Relaxed structures from a DFT study of Ir on Ga's site in Ga2O3 (C2/m)

They can include metastable forms and reference structures, such as a clean host or a free molecule. Learned potentials proposed many of the starting structures, and made any amorphous part.

A periodic cell (Ga31IrO48, charge +3, atomic moments summing to 0.9 μB), relaxed in r2SCAN:
80
Lattice="7.5168 1.5199 -5.6385 -6.1282 7.5993 -0.0024 4.7396 7.5993 5.6432" pbc="T T T"
O 3.445 6.05 -5.329
Ga 5.314 6.009 -4.691
Ga 5.272 2.999 -4.631
O 7.478 2.851 -4.174
O 1.354 7.813 -4.179
Ga 2.172 6.096 -3.957
Ga 8.266 4.584 -3.947
Ir 2.693 9.133 -3.815
O 5.022 4.525 -3.476
O 4.591 7.771 -3.479
O 4.988 1.534 -3.435
O 2.596 3.074 -2.261
O 2.571 6.115 -2.17
O 8.719 7.608 -2.176
O 2.551 12.186 -2.162
O 2.601 9.141 -2.007
Ga 5.42 4.585 -1.68
Ga -0.636 6.088 -1.67
Ga 5.318 7.626 -1.698
Ga -0.656 9.15 -1.674
Ga 5.323 10.621 -1.703
O 6.363 9.123 -1.479
O 6.377 12.105 -1.474
O 0.309 4.554 -1.365
O 6.37 6.143 -1.447
O 0.328 10.672 -1.387
O 0.328 7.631 -1.347
Ga 2.229 1.566 -1.186
Ga 2.21 4.559 -1.067
Ga 8.28 9.116 -1.053
Ga 8.295 6.125 -1.025
Ga 2.173 7.526 -0.868
Ga 2.17 10.764 -0.875
O 4.09 4.558 -0.368
O -2.008 6.056 -0.367
O -2.024 9.113 -0.371
O 4.062 7.612 -0.319
O 10.237 9.115 -0.319
O 4.065 10.672 -0.331
O 4.101 13.725 -0.318
O -4.053 7.585 0.157
O 2.021 3.035 0.317
O 8.133 7.623 0.341
O 8.14 10.625 0.324
O 2.029 6.044 0.397
O 2.017 9.143 0.394
O 2.012 12.227 0.407
Ga -2.057 7.585 0.906
Ga -2.256 10.66 0.982
Ga 3.888 15.249 1.019
Ga 3.92 6.07 1.08
Ga 3.924 9.133 1.083
Ga 3.955 12.209 1.067
O 5.869 12.226 1.343
O -0.33 4.553 1.405
O 5.808 6.059 1.388
O -0.278 7.573 1.409
O 5.824 9.133 1.368
O -0.372 10.576 1.376
Ga 6.79 7.595 1.627
Ga 6.801 10.666 1.619
Ga 0.717 6.043 1.715
Ga 0.704 9.112 1.707
Ga 0.625 12.115 1.659
O 3.528 4.525 2.201
O 3.573 7.598 2.229
O -2.923 8.945 2.154
O 3.595 10.677 2.204
O 3.683 13.762 2.199
O 1.197 12.082 3.403
O 1.188 15.175 3.394
O 1.202 9.093 3.45
Ga 4.051 7.58 3.999
Ga 4.055 10.63 3.973
Ga -2.123 12.136 3.977
O 5.052 9.108 4.308
O -1.089 13.641 4.311
Ga 0.836 13.598 4.467
Ga 0.775 10.587 4.578
O 2.736 10.575 5.294

A periodic cell (Ga31IrO48), relaxed in r2SCAN:
80
Lattice="7.5168 1.5199 -5.6385 -6.1282 7.5993 -0.0024 4.7396 7.5993 5.6432" pbc="T T T"
O 3.41 6.064 -5.295
Ga 5.313 3.028 -4.594
Ga 5.313 6.041 -4.592
O 7.22 3.04 -4.257
O 1.086 7.597 -4.257
Ga 8.23 4.555 -3.974
Ga 2.09 6.08 -3.979
Ga 2.082 9.117 -3.967
O 4.951 1.511 -3.435
O 4.942 4.537 -3.43
O 4.925 7.521 -3.423
O 2.563 3.05 -2.214
O 2.551 6.082 -2.202
O 8.723 7.586 -2.183
O 2.567 9.111 -2.2
O 2.572 12.156 -2.201
Ga 5.435 4.554 -1.662
Ga -0.697 6.071 -1.672
Ga 5.435 7.592 -1.664
Ga -0.695 9.119 -1.67
Ga 5.432 10.632 -1.673
O 0.294 4.554 -1.378
O 6.432 6.071 -1.367
O 6.426 9.114 -1.377
O 0.304 10.634 -1.38
O 6.423 12.156 -1.378
O 0.281 7.595 -1.348
Ga 2.183 1.536 -1.072
Ga 2.203 4.564 -1.045
Ga 8.338 6.074 -1.035
Ga 2.201 7.596 -1.035
Ga 8.336 9.117 -1.048
Ga 2.213 10.636 -1.047
O 4.099 4.57 -0.357
O -2.051 6.01 -0.373
O 4.098 7.601 -0.355
O -2.051 9.182 -0.375
O 4.102 10.636 -0.356
O 10.223 9.116 -0.345
O 4.097 13.672 -0.347
O 2.027 3.05 0.34
O -4.153 7.598 0.31
O 2.042 6.076 0.352
O 8.166 7.598 0.357
O 2.045 9.126 0.35
O 8.162 10.631 0.356
O 2.039 12.156 0.351
Ga 3.932 6.093 1.04
Ir -2.217 7.593 0.975
Ga 3.932 9.124 1.04
Ga -2.2 10.677 1.035
Ga 3.926 12.156 1.042
Ga 3.922 15.193 1.043
O -0.289 4.554 1.384
O 5.838 6.086 1.382
O 5.836 9.12 1.38
O -0.287 10.643 1.37
O 5.828 12.162 1.377
O -0.223 7.599 1.459
Ga 0.729 6.059 1.682
Ga 6.839 7.604 1.668
Ga 0.73 9.139 1.68
Ga 6.826 10.645 1.657
Ga 0.706 12.163 1.658
O 3.559 4.579 2.201
O 3.561 7.607 2.199
O -2.59 9.193 2.206
O 3.561 10.641 2.201
O 3.558 13.676 2.204
O 1.176 12.149 3.431
O 1.187 15.197 3.439
O 1.204 9.129 3.453
Ga 4.026 7.597 3.974
Ga 4.027 10.641 3.977
Ga -2.099 12.15 3.972
O 5.022 9.12 4.256
O -1.107 13.674 4.255
Ga 0.81 10.635 4.603
Ga 0.794 13.661 4.575
O 2.704 10.631 5.296

A periodic cell (Ga31IrO48, charge +2, atomic moments summing to 1.9 μB), relaxed in r2SCAN:
80
Lattice="7.5168 1.5199 -5.6385 -6.1282 7.5993 -0.0024 4.7396 7.5993 5.6432" pbc="T T T"
O 3.431 6.105 -5.292
Ga 5.292 3.019 -4.603
Ga 5.322 5.993 -4.623
O 7.205 3.037 -4.277
O 1.074 7.593 -4.26
Ga 8.213 4.549 -3.978
Ga 2.082 6.076 -3.99
Ga 2.019 9.115 -3.934
O 4.925 1.505 -3.439
O 4.937 4.541 -3.439
O 5.024 7.591 -3.441
O 2.59 3.058 -2.213
O 2.578 6.098 -2.219
O 8.689 7.598 -2.198
O 2.594 9.118 -2.204
O 2.584 12.143 -2.215
Ga 5.425 4.545 -1.67
Ga -0.673 6.071 -1.696
Ga -0.689 9.111 -1.694
Ga 5.447 7.592 -1.593
Ga 5.436 10.641 -1.594
O 0.299 4.552 -1.371
O 6.426 6.065 -1.398
O 6.435 9.119 -1.424
O 0.292 10.625 -1.381
O 6.418 12.169 -1.398
O 0.283 7.596 -1.331
Ga 2.168 1.57 -1.094
Ga 2.212 4.579 -1.062
Ga 8.334 6.067 -1.042
Ga 2.211 7.6 -1.048
Ga 8.334 9.112 -1.03
Ga 2.203 10.64 -1.043
O 4.094 4.574 -0.357
O -2.024 6.06 -0.332
O 4.093 7.603 -0.342
O -2.027 9.135 -0.327
O 10.21 9.115 -0.346
O 4.087 10.629 -0.341
O 4.082 13.675 -0.347
O 2.037 6.084 0.342
O 2.034 9.11 0.341
O 8.15 10.643 0.341
O 2.029 12.152 0.341
O 2.044 3.014 0.354
O -4.068 7.598 0.417
O 8.149 7.595 0.353
Ir -2.181 7.596 0.99
Ga -2.199 10.723 1.027
Ga 3.911 12.155 1.049
Ga 3.906 15.189 1.031
Ga 3.932 6.099 1.051
Ga 3.929 9.122 1.062
O -0.297 4.555 1.368
O 5.834 6.092 1.399
O -0.283 7.598 1.369
O 5.841 9.118 1.382
O -0.302 10.646 1.374
O 5.822 12.161 1.373
Ga 0.759 6.025 1.674
Ga 6.845 7.605 1.688
Ga 0.755 9.176 1.667
Ga 6.827 10.648 1.659
Ga 0.706 12.171 1.651
O 3.54 4.581 2.208
O 3.542 7.604 2.204
O -2.498 9.119 2.198
O 3.544 10.636 2.205
O 3.535 13.678 2.205
O 1.17 9.102 3.432
O 1.192 12.142 3.426
O 1.177 15.201 3.485
Ga 4.012 7.602 3.975
Ga 4.033 10.636 3.97
Ga -2.113 12.167 3.98
O 5.025 9.113 4.274
O -1.11 13.686 4.283
Ga 0.777 13.63 4.543
Ga 0.81 10.624 4.584
O 2.696 10.625 5.276

A periodic cell (Ga31IrO48, charge +4), relaxed in r2SCAN:
80
Lattice="7.5168 1.5199 -5.6385 -6.1282 7.5993 -0.0024 4.7396 7.5993 5.6432" pbc="T T T"
O 3.436 6.14 -5.291
Ga 5.271 3.028 -4.613
Ga 5.323 5.987 -4.633
O 7.191 3.048 -4.291
O 1.055 7.602 -4.249
Ga 8.203 4.557 -3.983
Ga 2.079 6.09 -3.992
Ga 1.978 9.128 -3.913
O 4.912 1.512 -3.44
O 4.929 4.55 -3.446
O 5.038 7.623 -3.443
O 2.6 3.074 -2.22
O 2.584 6.12 -2.224
O 8.677 7.61 -2.205
O 2.594 9.13 -2.204
O 2.582 12.147 -2.222
Ga 5.409 4.551 -1.674
Ga -0.667 6.078 -1.701
Ga -0.697 9.119 -1.699
Ga 5.451 7.596 -1.565
Ga 5.433 10.652 -1.567
O 0.304 4.56 -1.378
O 6.421 6.065 -1.403
O 6.437 9.129 -1.448
O 0.285 10.632 -1.383
O 6.411 12.183 -1.391
O 0.279 7.608 -1.301
Ga 2.146 1.604 -1.117
Ga 2.217 4.6 -1.072
Ga 8.324 6.074 -1.04
Ga 2.224 7.611 -1.041
Ga 8.334 9.12 -1.027
Ga 2.197 10.649 -1.035
O 4.084 4.582 -0.355
O -2.014 6.087 -0.313
O 4.094 7.616 -0.332
O -2.024 9.119 -0.3
O 10.199 9.125 -0.345
O 4.078 10.638 -0.334
O 4.066 13.685 -0.346
O 2.036 6.095 0.335
O 2.03 9.116 0.336
O 8.139 10.658 0.327
O 2.018 12.157 0.334
O 2.046 2.994 0.354
O 8.132 7.605 0.35
O -4.038 7.595 0.468
Ir -2.193 7.602 0.997
Ga -2.207 10.747 1.029
Ga 3.893 12.166 1.046
Ga 3.887 15.198 1.018
Ga 3.928 6.112 1.056
Ga 3.923 9.13 1.066
O -0.327 7.606 1.325
O -0.301 4.57 1.353
O 5.828 6.103 1.415
O 5.84 9.131 1.384
O -0.319 10.648 1.374
O 5.814 12.177 1.363
Ga 0.697 12.177 1.639
Ga 0.775 6.023 1.667
Ga 6.841 7.616 1.697
Ga 0.763 9.196 1.658
Ga 6.827 10.663 1.651
O 3.521 4.592 2.21
O 3.529 7.616 2.208
O -2.506 9.103 2.201
O 3.538 10.647 2.204
O 3.522 13.691 2.207
O 1.163 9.102 3.418
O 1.192 12.147 3.416
O 1.17 15.213 3.515
Ga 3.998 7.61 3.976
Ga 4.023 10.649 3.97
Ga -2.131 12.18 3.981
O 5.016 9.122 4.281
O -1.121 13.697 4.299
Ga 0.758 13.62 4.524
Ga 0.809 10.627 4.571
O 2.683 10.637 5.267

A periodic cell (Ga31IrO48, charge +1, atomic moments summing to 0.9 μB), relaxed in r2SCAN:
80
Lattice="7.5168 1.5199 -5.6385 -6.1282 7.5993 -0.0024 4.7396 7.5993 5.6432" pbc="T T T"
O 3.419 6.08 -5.294
Ga 5.305 3.026 -4.598
Ga 5.309 6.02 -4.6
O 7.217 3.036 -4.27
O 1.084 7.595 -4.262
Ga 8.22 4.552 -3.976
Ga 2.085 6.076 -3.985
Ga 2.056 9.114 -3.956
O 4.942 1.509 -3.438
O 4.94 4.539 -3.431
O 4.963 7.564 -3.429
O 2.579 3.053 -2.213
O 2.563 6.088 -2.21
O 8.7 7.596 -2.193
O 2.576 9.114 -2.204
O 2.576 12.152 -2.208
Ga 5.428 4.55 -1.662
Ga -0.685 6.068 -1.684
Ga -0.69 9.117 -1.683
Ga 5.439 7.593 -1.634
Ga 5.438 10.638 -1.633
O 0.297 4.551 -1.374
O 6.427 6.069 -1.379
O 6.433 9.116 -1.399
O 0.299 10.632 -1.378
O 6.423 12.164 -1.385
O 0.281 7.595 -1.339
Ga 2.177 1.553 -1.082
Ga 2.208 4.569 -1.052
Ga 8.335 6.072 -1.039
Ga 2.207 7.597 -1.044
Ga 8.336 9.115 -1.034
Ga 2.209 10.638 -1.046
O 4.094 4.573 -0.354
O -2.037 6.032 -0.353
O 4.095 7.602 -0.35
O -2.038 9.163 -0.352
O 10.217 9.115 -0.346
O 4.095 10.632 -0.35
O 4.089 13.675 -0.347
O 2.035 3.037 0.348
O 2.037 6.082 0.348
O 2.037 9.117 0.346
O 2.034 12.154 0.347
O -4.103 7.599 0.352
O 8.159 7.596 0.355
O 8.158 10.636 0.35
Ga 3.931 6.094 1.046
Ir -2.175 7.598 0.969
Ga 3.931 9.123 1.049
Ga -2.204 10.698 1.037
Ga 3.917 12.154 1.045
Ga 3.916 15.192 1.037
O -0.3 4.551 1.378
O 5.835 6.089 1.391
O -0.253 7.599 1.401
O 5.838 9.119 1.38
O -0.298 10.648 1.375
O 5.824 12.159 1.375
Ga 0.741 6.036 1.676
Ga 6.841 7.604 1.677
Ga 0.741 9.163 1.673
Ga 6.827 10.645 1.659
Ga 0.706 12.168 1.656
O 3.547 4.58 2.208
O 3.552 7.605 2.2
O -2.554 9.152 2.21
O 3.553 10.637 2.203
O 3.55 13.677 2.203
O 1.184 9.113 3.442
O 1.187 12.146 3.43
O 1.181 15.198 3.459
Ga 4.018 7.6 3.972
Ga 4.031 10.636 3.974
Ga -2.104 12.16 3.978
O 5.025 9.114 4.267
O -1.108 13.682 4.27
Ga 0.812 10.629 4.596
Ga 0.786 13.646 4.56
O 2.701 10.627 5.287

A periodic cell (Ga31IrO48, charge +3, atomic moments summing to 1 μB), relaxed in r2SCAN:
80
Lattice="7.5168 1.5199 -5.6385 -6.1282 7.5993 -0.0024 4.7396 7.5993 5.6432" pbc="T T T"
O 3.438 6.112 -5.292
Ga 5.286 3.011 -4.607
Ga 5.322 5.988 -4.625
O 7.201 3.03 -4.282
O 1.069 7.585 -4.257
Ga 8.208 4.542 -3.982
Ga 2.085 6.072 -3.99
Ga 2.006 9.108 -3.927
O 4.92 1.498 -3.439
O 4.935 4.537 -3.443
O 5.024 7.604 -3.435
O 2.596 3.055 -2.212
O 2.584 6.097 -2.22
O 8.685 7.592 -2.199
O 2.595 9.114 -2.204
O 2.584 12.136 -2.218
Ga 5.419 4.538 -1.672
Ga -0.667 6.068 -1.699
Ga -0.692 9.106 -1.696
Ga 5.452 7.585 -1.579
Ga 5.443 10.639 -1.573
O 0.301 4.549 -1.368
O 6.424 6.055 -1.389
O 6.441 9.114 -1.431
O 0.291 10.62 -1.383
O 6.421 12.169 -1.396
O 0.285 7.594 -1.317
Ga 2.161 1.574 -1.097
Ga 2.213 4.579 -1.064
Ga 8.334 6.059 -1.041
Ga 2.218 7.595 -1.045
Ga 8.341 9.105 -1.03
Ga 2.204 10.635 -1.041
O 4.092 4.569 -0.356
O -2.017 6.075 -0.322
O 4.096 7.6 -0.337
O -2.027 9.116 -0.32
O 10.207 9.108 -0.345
O 4.088 10.624 -0.336
O 4.079 13.669 -0.345
O 2.037 6.081 0.34
O 2.035 9.105 0.338
O 8.148 10.641 0.335
O 2.027 12.143 0.338
O 2.048 3.001 0.357
O -4.056 7.595 0.435
O 8.145 7.59 0.35
Ir -2.183 7.594 1.002
Ga -2.202 10.722 1.023
Ga 3.908 12.153 1.049
Ga 3.901 15.182 1.029
Ga 3.928 6.095 1.053
Ga 3.927 9.117 1.064
O -0.295 7.591 1.348
O -0.303 4.55 1.37
O 5.833 6.089 1.403
O 5.845 9.116 1.376
O -0.309 10.64 1.369
O 5.823 12.158 1.369
Ga 0.705 12.164 1.646
Ga 0.767 6.01 1.672
Ga 6.85 7.602 1.693
Ga 0.761 9.178 1.66
Ga 6.833 10.646 1.66
O 3.537 4.574 2.209
O 3.543 7.601 2.206
O -2.497 9.095 2.207
O 3.545 10.632 2.207
O 3.529 13.673 2.207
O 1.168 9.094 3.425
O 1.194 12.137 3.423
O 1.171 15.196 3.497
Ga 4.009 7.599 3.978
Ga 4.032 10.634 3.975
Ga -2.119 12.164 3.982
O 5.024 9.11 4.277
O -1.113 13.682 4.289
Ga 0.771 13.62 4.539
Ga 0.813 10.617 4.581
O 2.692 10.624 5.275

A periodic cell (Ga63IrO96), relaxed in r2SCAN:
160
Lattice="0 -12.1589 0 10.8679 0 5.6456 -2.7772 -6.0795 11.2817" pbc="T T T"
O -0.303 -10.633 1.38
O -0.3 -7.595 1.381
O -0.3 -4.559 1.381
O -0.303 -1.521 1.38
Ga 0.685 -12.156 1.673
Ga 0.702 -9.115 1.662
Ga 0.7 -6.076 1.663
Ga 0.701 -3.038 1.661
O 3.542 -10.574 2.213
O 3.56 -7.586 2.21
O 3.56 -4.576 2.21
O 3.541 -1.589 2.213
O 1.186 -12.159 3.435
O 1.176 -9.118 3.436
O 1.177 -6.08 3.437
O 1.175 -3.044 3.436
Ga 4.047 -10.643 3.977
Ga 4.042 -7.603 3.982
Ga 4.042 -4.566 3.982
Ga 4.047 -1.527 3.977
O 5.037 -12.163 4.266
O 5.041 -9.119 4.274
O 5.039 -6.084 4.274
O 5.042 -3.048 4.275
Ga 0.825 -13.681 4.592
Ga 6.947 -12.161 4.599
Ga 0.825 -10.639 4.593
Ga 6.946 -9.116 4.61
Ga 0.819 -7.6 4.593
Ga 6.947 -6.082 4.603
Ga 0.819 -4.561 4.593
Ga 6.948 -3.048 4.61
O 2.71 -13.68 5.289
O 8.83 -12.16 5.302
O 2.71 -10.64 5.289
O 8.83 -9.114 5.304
O 2.706 -7.6 5.29
O 8.829 -6.081 5.299
O 2.706 -4.561 5.29
O 8.832 -3.047 5.304
O 0.65 -12.16 5.993
O 6.772 -10.641 6.003
O 0.65 -9.12 5.993
O 6.774 -7.598 6.004
O 0.649 -6.079 5.993
O 6.774 -4.564 6.004
O 0.649 -3.039 5.992
O 6.773 -1.52 6.003
Ga 2.536 -12.159 6.687
Ga 8.657 -10.638 6.697
Ga 2.536 -9.12 6.687
Ga 8.661 -7.598 6.699
Ga 2.534 -6.079 6.686
Ga 8.661 -4.562 6.699
Ga 2.535 -3.039 6.688
Ga 8.657 -1.521 6.697
O -1.688 -13.672 7.011
O 4.442 -12.156 7.022
O -1.687 -10.639 7.011
O 4.443 -9.116 7.024
O -1.684 -7.596 7.017
O 4.439 -6.077 7.028
O -1.684 -4.557 7.017
O 4.442 -3.038 7.024
Ga -0.69 -15.19 7.294
Ga 5.44 -13.675 7.31
Ga -0.686 -12.155 7.301
Ga 5.439 -10.636 7.31
Ga -0.689 -9.12 7.293
Ga 5.44 -7.595 7.31
Ga -0.684 -6.075 7.301
Ga 5.44 -4.557 7.31
O 2.174 -13.679 7.848
O 2.174 -10.64 7.847
O 2.175 -7.599 7.848
O 2.175 -4.561 7.848
O 8.302 -12.159 7.856
O 8.297 -9.118 7.856
O 8.297 -6.08 7.856
O 8.297 -3.042 7.856
O -0.221 -15.188 9.068
O 5.918 -13.68 9.082
O -0.219 -12.159 9.076
O 5.918 -10.64 9.082
O -0.22 -9.129 9.067
O 5.906 -7.596 9.086
O -0.211 -6.079 9.076
O 5.906 -4.565 9.086
Ga 2.65 -13.681 9.621
Ga 8.782 -12.164 9.628
Ga 2.65 -10.646 9.62
Ga 8.783 -9.126 9.625
Ga 2.656 -7.61 9.618
Ga 8.779 -6.084 9.627
Ga 2.656 -4.559 9.618
Ga 8.783 -3.043 9.625
O 3.65 -15.199 9.909
O 9.783 -13.682 9.911
O 3.649 -12.163 9.908
O 9.783 -10.645 9.911
O 3.65 -9.127 9.91
O 9.777 -7.603 9.915
O 3.631 -6.084 9.94
O 9.777 -4.564 9.914
Ga -0.603 -16.701 10.213
Ga 5.56 -15.198 10.241
Ga -0.585 -13.675 10.235
Ga 5.559 -12.16 10.239
Ga -0.583 -10.642 10.235
Ga 5.56 -9.122 10.241
Ga -0.604 -7.616 10.213
Ga 5.552 -6.081 10.251
O 1.295 -16.658 10.911
O 7.447 -15.198 10.932
O 1.312 -13.672 10.927
O 7.445 -12.16 10.932
O 1.312 -10.649 10.927
O 7.448 -9.122 10.932
O 1.294 -7.664 10.909
O 7.444 -6.081 10.934
O -0.758 -15.186 11.624
O 5.388 -13.677 11.637
O -0.747 -12.158 11.633
O 5.389 -10.643 11.637
O -0.758 -9.132 11.624
O 5.393 -7.608 11.639
O -0.8 -6.08 11.597
O 5.393 -4.554 11.638
Ga 1.145 -15.167 12.326
Ga 7.272 -13.677 12.33
Ga 1.145 -12.16 12.326
Ga 7.273 -10.641 12.33
Ga 1.144 -9.154 12.325
Ga 7.277 -7.601 12.329
Ir 1.135 -6.084 12.254
Ga 7.276 -4.559 12.329
O 3.062 -15.194 12.661
O 3.056 -12.158 12.66
O 3.061 -9.125 12.662
O 3.121 -6.08 12.743
Ga 4.079 -16.699 12.969
Ga 4.059 -13.674 12.951
Ga 4.059 -10.642 12.95
Ga 4.078 -7.62 12.969
O 6.907 -15.197 13.486
O 6.907 -12.159 13.489
O 6.908 -9.122 13.486
O 6.906 -6.08 13.484
O 4.554 -16.707 14.743
O 4.533 -13.678 14.725
O 4.534 -10.644 14.725
O 4.555 -7.614 14.743
Ga 7.369 -15.196 15.262
Ga 7.377 -12.162 15.263
Ga 7.37 -9.128 15.262
Ga 7.366 -6.082 15.26
O 8.364 -16.719 15.538
O 8.375 -13.68 15.546
O 8.376 -10.643 15.546
O 8.365 -7.604 15.538

A periodic cell (Ga63IrO96, charge +2, atomic moments summing to 1.9 μB), relaxed in r2SCAN:
160
Lattice="0 -12.1589 0 10.8679 0 5.6456 -2.7772 -6.0795 11.2817" pbc="T T T"
O -0.297 -10.632 1.364
O -0.292 -7.597 1.373
O -0.292 -4.556 1.373
O -0.298 -1.522 1.364
Ga 0.631 -12.157 1.725
Ga 0.698 -9.111 1.664
Ga 0.701 -6.076 1.666
Ga 0.698 -3.041 1.664
O 3.629 -10.637 2.203
O 3.553 -7.592 2.215
O 3.552 -4.566 2.215
O 3.629 -1.52 2.203
O 1.226 -12.159 3.447
O 1.208 -9.134 3.429
O 1.188 -6.08 3.437
O 1.208 -3.025 3.429
Ga 4.046 -10.637 4.049
Ga 4.038 -7.591 3.99
Ga 4.039 -4.568 3.99
Ga 4.046 -1.521 4.049
O 5.046 -12.159 4.216
O 5.035 -9.117 4.248
O 5.036 -3.041 4.248
O 5.042 -6.079 4.272
Ga 0.812 -13.682 4.608
Ga 6.95 -12.159 4.623
Ga 0.812 -10.636 4.608
Ga 6.946 -9.111 4.611
Ga 0.826 -7.602 4.59
Ga 6.954 -6.08 4.602
Ga 0.826 -4.557 4.59
Ga 6.947 -3.049 4.612
O 2.699 -13.674 5.304
O 8.827 -12.159 5.298
O 2.699 -10.641 5.303
O 8.826 -9.123 5.296
O 2.706 -7.6 5.296
O 8.836 -6.079 5.297
O 2.707 -4.555 5.295
O 8.827 -3.036 5.297
O 0.646 -12.158 5.994
O 6.76 -10.639 5.994
O 0.653 -9.12 5.99
O 6.772 -7.599 5.998
O 0.655 -6.078 6
O 6.773 -4.559 5.998
O 0.653 -3.037 5.99
O 6.761 -1.518 5.995
Ga 2.521 -12.157 6.711
Ga 8.649 -10.633 6.696
Ga 2.53 -9.114 6.696
Ga 8.661 -7.596 6.697
Ga 2.537 -6.077 6.676
Ga 8.662 -4.562 6.697
Ga 2.53 -3.041 6.696
Ga 8.648 -1.524 6.697
O -1.687 -13.678 7.017
O 4.439 -12.155 6.997
O -1.687 -10.633 7.017
O 4.437 -9.113 7.019
O 4.434 -6.075 7.041
O 4.437 -3.037 7.02
O -1.668 -7.59 7.052
O -1.668 -4.562 7.052
Ga -0.682 -15.188 7.293
Ga 5.433 -13.674 7.314
Ga -0.695 -12.155 7.297
Ga 5.433 -10.634 7.314
Ga -0.681 -9.122 7.291
Ga 5.442 -7.594 7.305
Ga -0.658 -6.075 7.323
Ga 5.442 -4.555 7.305
O 8.309 -12.158 7.849
O 2.169 -13.682 7.854
O 2.169 -10.633 7.854
O 8.301 -9.117 7.852
O 2.155 -7.59 7.853
O 8.306 -6.079 7.857
O 2.154 -4.565 7.853
O 8.302 -3.041 7.853
O -0.19 -15.186 9.073
O 5.918 -13.676 9.082
O -0.205 -12.158 9.069
O 5.917 -10.64 9.082
O -0.189 -9.131 9.072
O 5.902 -7.599 9.084
O -0.215 -6.079 9.134
O 5.903 -4.558 9.083
Ga 2.66 -13.674 9.619
Ga 8.768 -12.162 9.629
Ga 2.66 -10.644 9.619
Ga 8.783 -9.124 9.624
Ga 2.688 -7.599 9.594
Ga 8.8 -6.083 9.626
Ga 2.687 -4.556 9.594
Ga 8.784 -3.042 9.624
O 3.646 -15.196 9.929
O 9.784 -13.676 9.897
O 3.654 -12.158 9.912
O 9.784 -10.648 9.898
O 3.645 -9.12 9.929
O 9.789 -7.609 9.916
O 9.789 -4.557 9.916
O 3.638 -6.077 9.973
Ga -0.617 -16.668 10.192
Ga 5.572 -15.193 10.237
Ga -0.579 -13.661 10.224
Ga 5.564 -12.159 10.242
Ga -0.576 -10.656 10.224
Ga 5.57 -9.124 10.237
Ga -0.615 -7.65 10.19
Ga 5.581 -6.079 10.234
O 7.453 -15.205 10.937
O 1.315 -13.674 10.927
O 7.443 -12.159 10.939
O 1.316 -10.642 10.928
O 7.451 -9.114 10.937
O 7.461 -6.08 10.935
O 1.334 -16.709 10.96
O 1.335 -7.608 10.96
O -0.728 -15.227 11.638
O 5.389 -13.683 11.639
O -0.738 -12.158 11.634
O 5.389 -10.634 11.639
O -0.727 -9.089 11.637
O 5.394 -7.59 11.638
O 5.395 -4.568 11.637
O -0.71 -6.079 11.714
Ga 1.162 -15.12 12.309
Ga 7.273 -13.679 12.338
Ga 1.142 -12.158 12.335
Ga 7.272 -10.638 12.338
Ga 1.162 -9.196 12.31
Ga 7.298 -7.598 12.329
Ir 1.162 -6.079 12.287
Ga 7.298 -4.563 12.329
O 3.058 -15.196 12.668
O 3.049 -12.158 12.661
O 3.058 -9.12 12.669
O 3.06 -6.079 12.664
Ga 4.116 -16.666 12.962
Ga 4.065 -13.665 12.953
Ga 4.065 -10.65 12.953
Ga 4.115 -7.649 12.964
O 6.905 -15.209 13.489
O 6.912 -12.159 13.496
O 6.905 -9.11 13.49
O 6.908 -6.08 13.485
O 4.525 -16.726 14.73
O 4.532 -13.682 14.725
O 4.532 -10.636 14.725
O 4.526 -7.592 14.731
Ga 7.37 -15.197 15.263
Ga 7.391 -12.162 15.268
Ga 7.371 -9.128 15.263
Ga 7.363 -6.083 15.258
O 8.37 -16.725 15.563
O 8.389 -13.688 15.552
O 8.39 -10.635 15.552
O 8.371 -7.599 15.563
